Magnetic moments of Ba2Sc2CoO6 (Fmmm)

The starting structure is that of Tl2Ba2CuO6 (I4/mmm), with Cu replaced by Co, and Tl replaced by Sc.

VASP relaxed the atoms and the lattice in PBE+U, with PBE PAW potentials (O, Sc_sv, Co, Ba_sv_GW), a 520 eV cutoff, Gaussian smearing of 0.05 eV, U = 3.32 eV on Co d and 6×6×6 k-points along the computed cell's own vectors. r2SCAN was run once at that geometry, with no U, from the same starting spins. The spins are collinear and spin–orbit coupling is left out, so no moment has an orbital part. An atom's moment is the part within a sphere round it, so the atoms' moments needn't add up to the cell's. In a test, such moments on V to Ni lay typically 0.2 to 0.4 μB from measured ordered moments. In a test, a search of spin orders like the one below ended with antiparallel spins for three in four known antiferromagnets, and with parallel ones for seven in eight ferromagnets.

Computing times, on virtual CPUs of a shared Intel Xeon server
Method | k-points | Work | Runs | Total CPU time
PBE+U (VASP) | 6×6×6 | 1 cell of 11 atoms, relaxed | 40 | 35 h
r2SCAN (VASP) | 6×6×6 | 1 cell of 11 atoms, fixed geometry | 1 | 3.5 h
A total includes any relaxation, mostly from another method's geometry, and further runs for band edges, spin states, other properties or references, whose cells and meshes can differ.

The relaxed crystal lies within 0.1 Å of the higher symmetry I4/mmm. In a test of crystals so near a higher symmetry, about one in twenty had stopped over 1 meV per atom short of its minimum. The PBE+U formation energy is against the pure elements, each relaxed by the same method but with no U on Co. It includes the fitted corrections of Wang et al. (2021) that the Materials Project uses: −0.687 eV for each O and −1.638 eV for each Co. In a test on known compounds, such values lay typically 0.05 eV per atom from measured enthalpies, and over 0.18 in one case of ten. It doesn't show whether the crystal is stable against other compounds.

The crystal is orthorhombic, Fmmm (No. 69), with a = 5.619 Å, b = 5.666 Å, c = 22.274 Å. These and the sites are of the conventional cell, and the computed one has 11 atoms.

Element | Site | Position | Spin moment in PBE+U (μB) | Spin moment in r2SCAN (μB)
O | 8f | 1/4, 1/4, 1/4 | 0.00 | 0.00
O | 8i | 0, 0, 0.3698 | 0.00 | 0.00
O | 8e | 1/4, 1/4, 0 | 0.12 | 0.07
Sc | 8i | 0, 0, 0.2854 | 0.00 | 0.00
Co | 4b | 0, 0, 1/2 | 2.70 | 2.33
Ba | 8i | 0, 0, 0.0832 | 0.00 | 0.00

Property | Method and value
Net spin moment of the 11-atom cell | PBE+U gives 3.00 μB, r2SCAN gives 2.50 μB
Formation energy | PBE+U gives −3.087 eV/atom
Volume | PBE+U gives 16.12 Å³ per atom

In PBE+U the state given has parallel spins, and a gap at the computed k-points. Its spins started with sizes of 4 μB on Co. The crystal was first relaxed from a start with parallel spins, and two other patterns of signs were then tried at that geometry. The first state was taken further. The nearest other had antiparallel spins that cancel, and lay within 1 meV per atom of Co of it, above or below. So small a difference leaves the true order open. While the symmetry was kept, the lowest of these states had partly filled d levels and no gap. So it was relaxed again with no symmetry, which lets the d orbitals fill otherwise. That lowered it by 300 meV per atom, and gave the structure and values here. The orders weren't compared again. Any distortions of under 0.02 Å were then averaged out. The crystal started in the space group I4/mmm and ended in Fmmm. That change may belong to this one state at 0 K, and need not be seen in a sample.